Computed properties of Cr2MnFe (P4/mmm)

Cr2MnFe was built from V2MnFe (P4/mmm; itself made from VMn by substitution) by replacing V by Cr.

Method
We optimised the atoms and lattice with plane-wave PBE in our DFT code, keeping the symmetry. We then ran LAK (VASP) and LDA (VASP) on the result. For comparison we relaxed it with the machine-learned potential PET-OMat-S.

Computing times, on virtual CPUs of a shared Intel Xeon (Granite Rapids) server
Method | k-points | One run
PBE (our DFT code) | 13×13×7 | 1.7 min on 1 CPU
LDA (VASP) | 13×13×7 | not given
LAK (VASP) | 13×13×7 | not given
PET-OMat-S | n/a | under 1 s on 1 CPU
One run is the wall time to compute the 4-atom cell from scratch, at fixed geometry with those k-points, plus any analysis of its bands, orbitals and charges, which differs between methods.

The density of states is a broadened average over interpolated bands, and can be 20% or more from the value at the Fermi level itself. The formation energy's elemental references include antiferromagnetic fcc Mn. The Fermi velocity is from interpolated bands, which at times puts it 10 to 20% too low. Bulk Cr2MnFe was computed with parallel spins. At its relaxed geometry under PBE, one antiparallel start ends within 15 meV per magnetic atom, so the true order is left open.

Structure
The crystal is tetragonal (P4/mmm). Its primitive cell in fractional coordinates:
a, b, c = 2.856, 2.856, 5.546 Å; α, β, γ = 90°, 90°, 90°
Cr 0.5 0.5 0.2506
Cr 0.5 0.5 0.7494
Mn 0 0 0.5
Fe 0 0 0

Stability
At 0 K, PBE finds no imaginary vibration at the zone centre. In PBE it is unstable against its elements.

Properties
Formation energy (eV/atom): PET-OMat-S gives 0.098
Spin moment per atom (μB): LAK gives 0.69, LDA gives 0.59
Volume per atom (Å³): PET-OMat-S gives 11.28
Bulk modulus (GPa): PET-OMat-S gives 159
Density of states at E_F (states/eV per atom): LAK gives 0.92, LDA gives 1.51
Mean Fermi velocity (10⁵ m/s): LAK gives 2.3, LDA gives 2.0

All-electron WC in the program FLEUR disagrees on the spin moment per atom, giving 0.00 μB.